Relaxed structures: TaTe4

In TaTe4, every Ta atom was replaced by Nb or Sb. Each began in the structure of TaTe4, and the atoms and the lattice relaxed within its symmetry.

TaTe4 (P4/mcc), relaxed in optB88-vdW (SIESTA):
{"group": "P4/mcc", "cell": {"a": 6.708, "c": 6.94}, "sites": [["Ta", "2a", 0, 0, 0.25], ["Te", "8m", 0.1433, 0.3224, 0.5]]}

SbTe4 (P4/mcc), unstable to distortion according to a learned potential, relaxed in PBE (VASP):
{"group": "P4/mcc", "cell": {"a": 6.475, "c": 8.077}, "sites": [["Sb", "2a", 0, 0, 0.25], ["Te", "8m", 0.1657, 0.3547, 0.5]]}

SbTe4 (P4/mcc), unstable to distortion according to a learned potential, relaxed in optB88-vdW (SIESTA):
{"group": "P4/mcc", "cell": {"a": 6.602, "c": 7.949}, "sites": [["Sb", "2a", 0, 0, 0.25], ["Te", "8m", 0.1703, 0.3613, 0.5]]}
